Relaxed structures: HgZn3Te4

In HgZn3Te4, one Zn atom in 12 (site 1 of 2) was replaced by Al or Bi. All runs used one cell of 32 atoms, in which the atoms and the lattice relaxed.

HgZn3Te4 (Pmm2), relaxed in r2SCAN+rVV10:
{"group": "Pmm2", "cell": {"a": 4.364, "b": 8.751, "c": 6.2}, "sites": [["Hg", "1c", 0.5, 0, 0.0032], ["Te", "1a", 0, 0, 0.7188], ["Te", "1b", 0, 0.5, 0.7577], ["Te", "2h", 0.5, 0.2634, 0.2603], ["Zn", "1d", 0.5, 0.5, 0.9992], ["Zn", "2g", 0, 0.2582, 0.5003]]}

Al substituting for Zn (site 1 of 2) in HgZn3Te4 (Pmm2), 1 in 12, relaxed in r2SCAN:
32
Lattice="-8.7727 -0.0042 -6.3075 8.7727 -0.0042 -6.3075 0 -8.8107 6.3015" pbc="T T T"
Zn 0 -2.275 -9.429
Te -2.194 -2.349 -7.957
Te 2.194 -2.349 -7.957
Zn -2.227 -4.428 -6.322
Zn 2.227 -4.428 -6.322
Hg -2.186 -0.061 -6.294
Hg 2.186 -0.061 -6.294
Te -4.396 -4.407 -4.786
Te 0 -4.421 -4.772
Te 4.396 -4.407 -4.786
Te 0 -8.796 -4.535
Te -4.394 -0.005 -4.507
Te 4.394 -0.005 -4.507
Al 0 -6.552 -3.155
Zn -4.392 -6.535 -3.195
Zn 4.392 -6.535 -3.195
Zn -4.39 -2.285 -3.158
Zn 4.39 -2.285 -3.158
Zn 0 -2.26 -3.12
Te -6.568 -6.47 -1.672
Te 6.568 -6.47 -1.672
Te -2.199 -2.339 -1.656
Te 2.199 -2.339 -1.656
Te -2.181 -6.486 -1.647
Te 2.181 -6.486 -1.647
Hg -6.525 -8.802 -0.07
Hg 6.525 -8.802 -0.07
Zn -2.171 -4.378 0.012
Zn 2.171 -4.378 0.012
Te 0 -4.38 1.545
Te 0 -8.809 1.807
Zn 0 -6.521 3.148

Al substituting for Zn (site 1 of 2) in HgZn3Te4 (Pmm2), 1 in 12, relaxed in PBEsol:
32
Lattice="-8.7174 -0.0021 -6.2272 8.7174 -0.0021 -6.2272 0 -8.7778 6.2243" pbc="T T T"
Te 0 -0.011 -10.722
Zn 0 -2.275 -9.313
Te -2.18 -2.327 -7.845
Te 2.18 -2.327 -7.845
Zn -2.212 -4.406 -6.239
Zn 2.212 -4.406 -6.239
Hg -2.17 -0.053 -6.221
Hg 2.17 -0.053 -6.221
Te -4.368 -4.387 -4.72
Te 0 -4.382 -4.72
Te 4.368 -4.387 -4.72
Te -4.363 -0.001 -4.47
Te 4.363 -0.001 -4.47
Zn -4.365 -6.512 -3.155
Zn 4.365 -6.512 -3.155
Al 0 -6.53 -3.118
Zn -4.361 -2.269 -3.12
Zn 4.361 -2.269 -3.12
Zn 0 -2.248 -3.085
Te -6.527 -6.456 -1.638
Te -2.186 -6.471 -1.601
Te 2.186 -6.471 -1.601
Te 6.527 -6.456 -1.638
Te -2.183 -2.314 -1.621
Te 2.183 -2.314 -1.621
Hg -6.492 -8.763 -0.059
Hg 6.492 -8.763 -0.059
Zn -2.161 -4.359 0.014
Zn 2.161 -4.359 0.014
Te 0 -4.372 1.525
Te 0 -8.778 1.768
Zn 0 -6.503 3.105

Al substituting for Zn (site 1 of 2) in HgZn3Te4 (Pmm2), 1 in 12, relaxed in HSE06:
32
Lattice="-8.8507 -0.0057 -6.2947 8.8507 -0.0057 -6.2947 0 -8.8758 6.2867" pbc="T T T"
Zn 0 -2.291 -9.41
Te -2.212 -2.346 -7.924
Te 2.212 -2.346 -7.924
Zn -2.248 -4.465 -6.317
Zn 2.248 -4.465 -6.317
Hg -2.207 -0.06 -6.273
Hg 2.207 -0.06 -6.273
Te 0 -4.46 -4.764
Te -4.437 -4.442 -4.781
Te 4.437 -4.442 -4.781
Te 0 -8.856 -4.549
Zn -4.429 -6.593 -3.189
Zn 4.429 -6.593 -3.189
Zn -4.43 -2.294 -3.152
Zn 4.43 -2.294 -3.152
Al 0 -6.604 -3.15
Zn 0 -2.271 -3.116
Te -6.625 -6.546 -1.655
Te 6.625 -6.546 -1.655
Te -2.193 -6.559 -1.636
Te 2.193 -6.559 -1.636
Te -2.216 -2.331 -1.637
Te 2.216 -2.331 -1.637
Hg -6.596 -8.87 -0.053
Hg 6.596 -8.87 -0.053
Zn -2.19 -4.413 0.002
Zn 2.19 -4.413 0.002
Te 0 -4.414 1.536
Te -4.434 -8.878 1.753
Te 0 -8.878 1.765
Te 4.434 -8.878 1.753
Zn 0 -6.581 3.14

Bi substituting for Zn (site 1 of 2) in HgZn3Te4 (Pmm2), 1 in 12, relaxed in r2SCAN:
32
Lattice="-8.9078 0.0086 -6.2816 8.9078 0.0086 -6.2816 0 -8.9621 6.2938" pbc="T T T"
Te 0 -0.276 -10.944
Zn 0 -2.443 -9.416
Te -2.244 -2.359 -7.962
Te 2.244 -2.359 -7.962
Hg -6.587 0 -6.353
Hg 6.587 0 -6.353
Zn -2.283 -4.425 -6.318
Zn 2.283 -4.425 -6.318
Hg -2.245 -0.116 -6.239
Hg 2.245 -0.116 -6.239
Te 0 -4.143 -4.924
Te -4.444 -4.446 -4.73
Te 4.444 -4.446 -4.73
Zn -4.58 -6.615 -3.149
Bi 0 -6.643 -3.143
Zn 4.58 -6.615 -3.149
Zn -4.436 -2.289 -3.143
Zn 4.436 -2.289 -3.143
Zn 0 -2.175 -3.106
Te -6.737 -6.576 -1.601
Te 6.737 -6.576 -1.601
Te -2.229 -2.375 -1.647
Te 2.229 -2.375 -1.647
Te -2.514 -6.623 -1.46
Te 2.514 -6.623 -1.46
Zn -2.259 -4.432 0.038
Zn 2.259 -4.432 0.038
Te 0 -4.543 1.491
Te -4.46 -8.945 1.819
Te 0 -8.898 1.778
Te 4.46 -8.945 1.819
Zn 0 -6.631 3.149

Bi substituting for Zn (site 1 of 2) in HgZn3Te4 (Pmm2), 1 in 12, relaxed in PBEsol:
32
Lattice="-8.8382 0.0073 -6.2307 8.8382 0.0073 -6.2307 0 -8.8753 6.241" pbc="T T T"
Te 0 -0.277 -10.865
Zn 0 -2.421 -9.329
Te -2.227 -2.333 -7.891
Te 2.227 -2.333 -7.891
Zn -2.27 -4.391 -6.265
Zn 2.27 -4.391 -6.265
Hg -6.544 -0.004 -6.296
Hg 6.544 -0.004 -6.296
Hg -2.227 -0.103 -6.192
Hg 2.227 -0.103 -6.192
Te 0 -4.107 -4.892
Te -4.412 -4.405 -4.691
Te 4.412 -4.405 -4.691
Zn -4.545 -6.556 -3.131
Bi 0 -6.574 -3.116
Zn 4.545 -6.556 -3.131
Zn -4.404 -2.269 -3.117
Zn 4.404 -2.269 -3.117
Zn 0 -2.16 -3.081
Te -6.683 -6.522 -1.591
Te 6.683 -6.522 -1.591
Te -2.213 -2.348 -1.635
Te 2.213 -2.348 -1.635
Te -2.5 -6.559 -1.444
Te 2.5 -6.559 -1.444
Zn -2.238 -4.385 0.042
Zn 2.238 -4.385 0.042
Te 0 -4.496 1.482
Te -4.427 -8.862 1.791
Te 4.427 -8.862 1.791
Te 0 -8.817 1.751
Zn 0 -6.572 3.122

Bi substituting for Zn (site 1 of 2) in HgZn3Te4 (Pmm2), 1 in 12, relaxed in r2SCAN+rVV10:
32
Lattice="-8.8516 0.0083 -6.2387 8.8516 0.0083 -6.2387 0 -8.9138 6.2505" pbc="T T T"
Te 0 -0.285 -10.873
Zn 0 -2.439 -9.35
Te -2.231 -2.352 -7.91
Te 2.231 -2.352 -7.91
Zn -2.269 -4.403 -6.268
Zn 2.269 -4.403 -6.268
Hg -6.543 0 -6.309
Hg 6.543 0 -6.309
Hg -2.225 -0.119 -6.207
Hg 2.225 -0.119 -6.207
Te 0 -4.104 -4.892
Te -4.416 -4.422 -4.696
Te 4.416 -4.422 -4.696
Zn -4.556 -6.578 -3.13
Bi 0 -6.605 -3.13
Zn 4.556 -6.578 -3.13
Zn -4.405 -2.274 -3.124
Zn 4.405 -2.274 -3.124
Zn 0 -2.155 -3.078
Te -6.697 -6.541 -1.585
Te 6.697 -6.541 -1.585
Te -2.216 -2.363 -1.633
Te 2.216 -2.363 -1.633
Te -2.502 -6.59 -1.448
Te 2.502 -6.59 -1.448
Zn -2.244 -4.41 0.038
Zn 2.244 -4.41 0.038
Te 0 -4.523 1.478
Te -4.426 -8.894 1.806
Te 4.426 -8.894 1.806
Te 0 -8.846 1.766
Zn 0 -6.594 3.129

Bi substituting for Zn (site 1 of 2) in HgZn3Te4 (Pmm2), 1 in 12, relaxed in HSE06:
32
Lattice="-8.9534 0.0105 -6.2948 8.9534 0.0105 -6.2948 0 -8.9985 6.3097" pbc="T T T"
Te 0 -0.262 -10.969
Zn 0 -2.44 -9.418
Te -2.256 -2.345 -7.96
Te 2.256 -2.345 -7.96
Hg -6.637 -0.002 -6.354
Hg 6.637 -0.002 -6.354
Zn -2.295 -4.444 -6.334
Zn 2.295 -4.444 -6.334
Hg -2.256 -0.095 -6.245
Hg 2.256 -0.095 -6.245
Te 0 -4.165 -4.931
Te -4.47 -4.467 -4.74
Te 4.47 -4.467 -4.74
Bi 0 -6.67 -3.155
Zn -4.597 -6.65 -3.156
Zn 4.597 -6.65 -3.156
Zn -4.462 -2.295 -3.149
Zn 4.462 -2.295 -3.149
Zn 0 -2.185 -3.113
Te -6.765 -6.621 -1.597
Te 6.765 -6.621 -1.597
Te -2.242 -2.368 -1.643
Te 2.242 -2.368 -1.643
Te -2.511 -6.659 -1.468
Te 2.511 -6.659 -1.468
Zn -2.267 -4.45 0.034
Zn 2.267 -4.45 0.034
Te 0 -4.553 1.505
Te -4.485 -8.984 1.797
Te 4.485 -8.984 1.797
Te 0 -8.939 1.764
Zn 0 -6.666 3.161
